Relaxed structures: Cr2GaC

Films of Cr2GaC with (11-20) faces were cut to different thicknesses. Each has the bulk's composition, and bare surfaces. Indices refer to the conventional cell of the ordered crystal (P63/mmc). The in-plane lattice was held at the bulk's, and all atoms relaxed.

The (11-20) surface of Cr2GaC (P63/mmc), 4.3 Å film, relaxed in PBEsol (Quantum ESPRESSO) (doubtful):
24
Lattice="12.3753 0 0 0 4.9042 0 0 0 15.8379" pbc="T T F"
C 0 2.452 6.385
C 6.188 2.452 6.385
Ga 3.094 0.63 6.554
Ga 9.281 4.274 6.554
Cr 7.257 0.982 6.7
Cr 11.306 0.982 6.7
Cr 1.069 3.922 6.7
Cr 5.119 3.922 6.7
C 0 0 7.919
C 6.188 0 7.919
Cr 1.026 1.651 7.919
Cr 5.161 1.651 7.919
Ga 9.281 1.844 7.919
Ga 3.094 3.06 7.919
Cr 7.214 3.253 7.919
Cr 11.349 3.253 7.919
Cr 7.257 0.982 9.138
Cr 11.306 0.982 9.138
Cr 1.069 3.922 9.138
Cr 5.119 3.922 9.138
Ga 3.094 0.63 9.284
Ga 9.281 4.274 9.284
C 0 2.452 9.453
C 6.188 2.452 9.453

The (11-20) surface of Cr2GaC (P63/mmc), 5.7 Å film, relaxed in PBEsol (Quantum ESPRESSO) (doubtful):
32
Lattice="12.3753 0 0 0 4.9042 0 0 0 17.2569" pbc="T T F"
C 0 2.452 6.386
C 6.188 2.452 6.386
Ga 3.094 0.66 6.613
Ga 9.281 4.244 6.613
Cr 7.249 0.962 6.663
Cr 11.314 0.962 6.663
Cr 1.061 3.942 6.663
Cr 5.126 3.942 6.663
C 0 0 7.875
C 6.188 0 7.875
Cr 1.029 1.664 7.916
Cr 5.159 1.664 7.916
Ga 9.281 1.769 7.85
Ga 3.094 3.135 7.85
Cr 7.216 3.24 7.916
Cr 11.347 3.24 7.916
Cr 7.216 0.788 9.341
Cr 11.347 0.788 9.341
Cr 1.029 4.116 9.341
Cr 5.159 4.116 9.341
Ga 3.094 0.683 9.407
C 0 2.452 9.382
C 6.188 2.452 9.382
Ga 9.281 4.221 9.407
Cr 1.061 1.49 10.594
Cr 5.126 1.49 10.594
Ga 9.281 1.792 10.644
Ga 3.094 3.113 10.644
Cr 7.249 3.414 10.594
Cr 11.314 3.414 10.594
C 0 0 10.871
C 6.188 0 10.871

The (11-20) surface of Cr2GaC (P63/mmc), 7.1 Å film, relaxed in PBEsol (Quantum ESPRESSO) (doubtful):
40
Lattice="12.3753 0 0 0 4.9042 0 0 0 18.6759" pbc="T T F"
C 0 2.452 6.414
C 6.188 2.452 6.414
Ga 3.094 0.666 6.574
Ga 9.281 4.238 6.574
Cr 7.268 0.97 6.696
Cr 11.295 0.97 6.696
Cr 1.08 3.934 6.696
Cr 5.107 3.934 6.696
C 0 0 7.887
C 6.188 0 7.887
Cr 1.031 1.651 7.928
Cr 5.156 1.651 7.928
Ga 9.281 1.773 7.871
Ga 3.094 3.131 7.871
Cr 7.219 3.253 7.928
Cr 11.344 3.253 7.928
Ga 3.094 0.772 9.338
Cr 7.249 0.817 9.338
Cr 11.314 0.817 9.338
C 0 2.452 9.338
C 6.188 2.452 9.338
Cr 1.061 4.087 9.338
Cr 5.126 4.087 9.338
Ga 9.281 4.132 9.338
Cr 1.031 1.651 10.748
Cr 5.156 1.651 10.748
Cr 7.219 3.253 10.748
Cr 11.344 3.253 10.748
C 0 0 10.789
C 6.188 0 10.789
Ga 9.281 1.773 10.805
Ga 3.094 3.131 10.805
Cr 7.268 0.97 11.98
Cr 11.295 0.97 11.98
Cr 1.08 3.934 11.98
Cr 5.107 3.934 11.98
Ga 3.094 0.666 12.102
Ga 9.281 4.238 12.102
C 0 2.452 12.262
C 6.188 2.452 12.262
